Relaxed structures: PtS

Biaxial strain was applied to PtS in the (100) plane. Positive strain is tensile. The atoms and the rest of the lattice relaxed, so that the only stress is the imposed one.

PtS (P42/m), -2% biaxial strain in the (100) plane, relaxed in HSE06 (VASP):
{"group": "P2/m", "cell": {"a": 6.297, "b": 6.461, "c": 6.562, "beta": 90.8}, "sites": [["Pt", "1d", 0.5, 0, 0], ["Pt", "1f", 0, 0.5, 0.5], ["Pt", "2i", 0, 0.2485, 0], ["Pt", "2m", 0.2527, 0, 0.5311], ["Pt", "2n", 0.4713, 0.5, 0.2566], ["S", "4o", 0.1923, 0.2714, 0.3067], ["S", "4o", 0.3047, 0.2267, 0.8054]]}

PtS (P42/m), -2% biaxial strain in the (100) plane, relaxed in PBEsol (VASP):
{"group": "P2/m", "cell": {"a": 6.269, "b": 6.441, "c": 6.551, "beta": 90.93}, "sites": [["Pt", "1d", 0.5, 0, 0], ["Pt", "1f", 0, 0.5, 0.5], ["Pt", "2i", 0, 0.248, 0], ["Pt", "2m", 0.2531, 0, 0.5285], ["Pt", "2n", 0.4742, 0.5, 0.2584], ["S", "4o", 0.1932, 0.2715, 0.3058], ["S", "4o", 0.3034, 0.2266, 0.8042]]}

PtS (P42/m), -2% biaxial strain in the (100) plane, relaxed in r2SCAN (VASP):
{"group": "P2/m", "cell": {"a": 6.322, "b": 6.485, "c": 6.592, "beta": 90.82}, "sites": [["Pt", "1d", 0.5, 0, 0], ["Pt", "1f", 0, 0.5, 0.5], ["Pt", "2i", 0, 0.2485, 0], ["Pt", "2m", 0.2536, 0, 0.5302], ["Pt", "2n", 0.4722, 0.5, 0.2572], ["S", "4o", 0.1924, 0.2713, 0.3068], ["S", "4o", 0.3048, 0.227, 0.8056]]}

PtS (P42/m), -1% biaxial strain in the (100) plane, relaxed in HSE06 (VASP):
{"group": "P2/m", "cell": {"a": 6.361, "b": 6.527, "c": 6.494, "beta": 90.4}, "sites": [["Pt", "1d", 0.5, 0, 0], ["Pt", "1f", 0, 0.5, 0.5], ["Pt", "2i", 0, 0.2492, 0], ["Pt", "2m", 0.2539, 0, 0.5305], ["Pt", "2n", 0.4707, 0.5, 0.2558], ["S", "4o", 0.1931, 0.2724, 0.3069], ["S", "4o", 0.306, 0.2267, 0.8058]]}

PtS (P42/m), -1% biaxial strain in the (100) plane, relaxed in PBEsol (VASP):
{"group": "P2/m", "cell": {"a": 6.333, "b": 6.506, "c": 6.473, "beta": 90.46}, "sites": [["Pt", "1d", 0.5, 0, 0], ["Pt", "1f", 0, 0.5, 0.5], ["Pt", "2i", 0, 0.249, 0], ["Pt", "2m", 0.2546, 0, 0.5277], ["Pt", "2n", 0.4737, 0.5, 0.2573], ["S", "4o", 0.1941, 0.2725, 0.3059], ["S", "4o", 0.3048, 0.2266, 0.8046]]}

PtS (P42/m), -1% biaxial strain in the (100) plane, relaxed in r2SCAN (VASP):
{"group": "P2/m", "cell": {"a": 6.386, "b": 6.552, "c": 6.521, "beta": 90.41}, "sites": [["Pt", "1d", 0.5, 0, 0], ["Pt", "1f", 0, 0.5, 0.5], ["Pt", "2i", 0, 0.2492, 0], ["Pt", "2m", 0.2546, 0, 0.5295], ["Pt", "2n", 0.4717, 0.5, 0.2564], ["S", "4o", 0.1931, 0.2722, 0.307], ["S", "4o", 0.306, 0.2269, 0.8059]]}

PtS (P42/m), +1% biaxial strain in the (100) plane, relaxed in HSE06 (VASP):
{"group": "P2/m", "cell": {"a": 6.36, "b": 6.659, "c": 6.49, "beta": 90.38}, "sites": [["Pt", "1c", 0, 0, 0.5], ["Pt", "1e", 0.5, 0.5, 0], ["Pt", "2i", 0, 0.2508, 0], ["Pt", "2m", 0.4705, 0, 0.2563], ["Pt", "2n", 0.2545, 0.5, 0.5307], ["S", "4o", 0.1933, 0.2264, 0.3084], ["S", "4o", 0.3076, 0.2744, 0.8057]]}

PtS (P42/m), +1% biaxial strain in the (100) plane, relaxed in PBEsol (VASP):
{"group": "P2/m", "cell": {"a": 6.322, "b": 6.638, "c": 6.461, "beta": 90.45}, "sites": [["Pt", "1c", 0, 0, 0.5], ["Pt", "1e", 0.5, 0.5, 0], ["Pt", "2i", 0, 0.2512, 0], ["Pt", "2m", 0.4739, 0, 0.258], ["Pt", "2n", 0.2554, 0.5, 0.5275], ["S", "4o", 0.1945, 0.2265, 0.3075], ["S", "4o", 0.3065, 0.2744, 0.8042]]}

PtS (P42/m), +1% biaxial strain in the (100) plane, relaxed in r2SCAN (VASP):
{"group": "P2/m", "cell": {"a": 6.383, "b": 6.684, "c": 6.516, "beta": 90.39}, "sites": [["Pt", "1c", 0, 0, 0.5], ["Pt", "1e", 0.5, 0.5, 0], ["Pt", "2i", 0, 0.2508, 0], ["Pt", "2m", 0.4717, 0, 0.2569], ["Pt", "2n", 0.2552, 0.5, 0.5296], ["S", "4o", 0.1933, 0.2266, 0.3084], ["S", "4o", 0.3075, 0.2741, 0.8058]]}

PtS (P42/m), +2% biaxial strain in the (100) plane, relaxed in HSE06 (VASP):
{"group": "P2/m", "cell": {"a": 6.296, "b": 6.725, "c": 6.554, "beta": 90.74}, "sites": [["Pt", "1c", 0, 0, 0.5], ["Pt", "1e", 0.5, 0.5, 0], ["Pt", "2i", 0, 0.2516, 0], ["Pt", "2m", 0.4709, 0, 0.2574], ["Pt", "2n", 0.254, 0.5, 0.5316], ["S", "4o", 0.1928, 0.2263, 0.3095], ["S", "4o", 0.308, 0.2753, 0.8051]]}

PtS (P42/m), +2% biaxial strain in the (100) plane, relaxed in PBEsol (VASP):
{"group": "P2/m", "cell": {"a": 6.248, "b": 6.704, "c": 6.525, "beta": 90.88}, "sites": [["Pt", "1c", 0, 0, 0.5], ["Pt", "1e", 0.5, 0.5, 0], ["Pt", "2i", 0, 0.2525, 0], ["Pt", "2m", 0.4746, 0, 0.2597], ["Pt", "2n", 0.2546, 0.5, 0.528], ["S", "4o", 0.194, 0.2264, 0.3087], ["S", "4o", 0.3069, 0.2753, 0.8034]]}

PtS (P42/m), +2% biaxial strain in the (100) plane, relaxed in r2SCAN (VASP):
{"group": "P2/m", "cell": {"a": 6.318, "b": 6.75, "c": 6.58, "beta": 90.77}, "sites": [["Pt", "1c", 0, 0, 0.5], ["Pt", "1e", 0.5, 0.5, 0], ["Pt", "2i", 0, 0.2517, 0], ["Pt", "2m", 0.4722, 0, 0.258], ["Pt", "2n", 0.2547, 0.5, 0.5303], ["S", "4o", 0.1929, 0.2264, 0.3095], ["S", "4o", 0.3079, 0.275, 0.8053]]}

PtS (P42/m), +2% biaxial strain in the (100) plane, other dimensions held, relaxed in HSE06 (VASP):
{"group": "P2/m", "cell": {"a": 6.425, "b": 6.725, "c": 6.554, "beta": 90.0}, "sites": [["Pt", "1c", 0, 0, 0.5], ["Pt", "1e", 0.5, 0.5, 0], ["Pt", "2i", 0, 0.251, 0], ["Pt", "2m", 0.4683, 0, 0.2555], ["Pt", "2n", 0.2546, 0.5, 0.532], ["S", "4o", 0.1919, 0.226, 0.3086], ["S", "4o", 0.309, 0.2754, 0.8064]]}

PtS (P42/m), +2% biaxial strain in the (100) plane, other dimensions held, relaxed in PBEsol (VASP):
{"group": "P2/m", "cell": {"a": 6.397, "b": 6.704, "c": 6.525, "beta": 90.0}, "sites": [["Pt", "1c", 0, 0, 0.5], ["Pt", "1e", 0.5, 0.5, 0], ["Pt", "2i", 0, 0.2516, 0], ["Pt", "2m", 0.4718, 0, 0.257], ["Pt", "2n", 0.2556, 0.5, 0.5283], ["S", "4o", 0.193, 0.2261, 0.3076], ["S", "4o", 0.3081, 0.2755, 0.8051]]}

PtS (P42/m), +2% biaxial strain in the (100) plane, other dimensions held, relaxed in r2SCAN (VASP):
{"group": "P2/m", "cell": {"a": 6.451, "b": 6.75, "c": 6.58, "beta": 90.0}, "sites": [["Pt", "1c", 0, 0, 0.5], ["Pt", "1e", 0.5, 0.5, 0], ["Pt", "2i", 0, 0.2512, 0], ["Pt", "2m", 0.4696, 0, 0.2561], ["Pt", "2n", 0.2553, 0.5, 0.5307], ["S", "4o", 0.192, 0.2262, 0.3086], ["S", "4o", 0.309, 0.2751, 0.8065]]}
